Relaxed structures: CaCu2Si2

In CaCu2Si2, every Si atom was replaced by P or Ge. Each began in the structure of CaCu2Si2, and the atoms and the lattice relaxed within its symmetry.

CaCu2P2 (I4/mmm), relaxed in PBEsol (VASP):
{"group": "I4/mmm", "cell": {"a": 3.961, "c": 9.682}, "sites": [["Ca", "2a", 0, 0, 0], ["Cu", "4d", 0, 0.5, 0.25], ["P", "4e", 0, 0, 0.3812]]}

CaCu2P2 (I4/mmm), relaxed in PBE (GPAW):
{"group": "I4/mmm", "cell": {"a": 4.019, "c": 9.931}, "sites": [["Ca", "2a", 0, 0, 0], ["Cu", "4d", 0, 0.5, 0.25], ["P", "4e", 0, 0, 0.3817]]}

CaCu2Ge2 (I4/mmm), relaxed in PBEsol (VASP):
{"group": "I4/mmm", "cell": {"a": 4.098, "c": 10.091}, "sites": [["Ca", "2a", 0, 0, 0], ["Cu", "4d", 0, 0.5, 0.25], ["Ge", "4e", 0, 0, 0.3773]]}

CaCu2Ge2 (I4/mmm), relaxed in PBE (GPAW):
{"group": "I4/mmm", "cell": {"a": 4.176, "c": 10.269}, "sites": [["Ca", "2a", 0, 0, 0], ["Cu", "4d", 0, 0.5, 0.25], ["Ge", "4e", 0, 0, 0.3774]]}

CaCu2Ge2 (I4/mmm), held on the lattice of CaCu2Si2, relaxed in PBEsol (VASP):
{"group": "I4/mmm", "cell": {"a": 4.014, "c": 9.799}, "sites": [["Ca", "2a", 0, 0, 0], ["Cu", "4d", 0, 0.5, 0.25], ["Ge", "4e", 0, 0, 0.378]]}

CaCu2Ge2 (I4/mmm), held on the lattice of CaCu2Si2, relaxed in PBE (GPAW):
{"group": "I4/mmm", "cell": {"a": 4.079, "c": 9.928}, "sites": [["Ca", "2a", 0, 0, 0], ["Cu", "4d", 0, 0.5, 0.25], ["Ge", "4e", 0, 0, 0.3779]]}
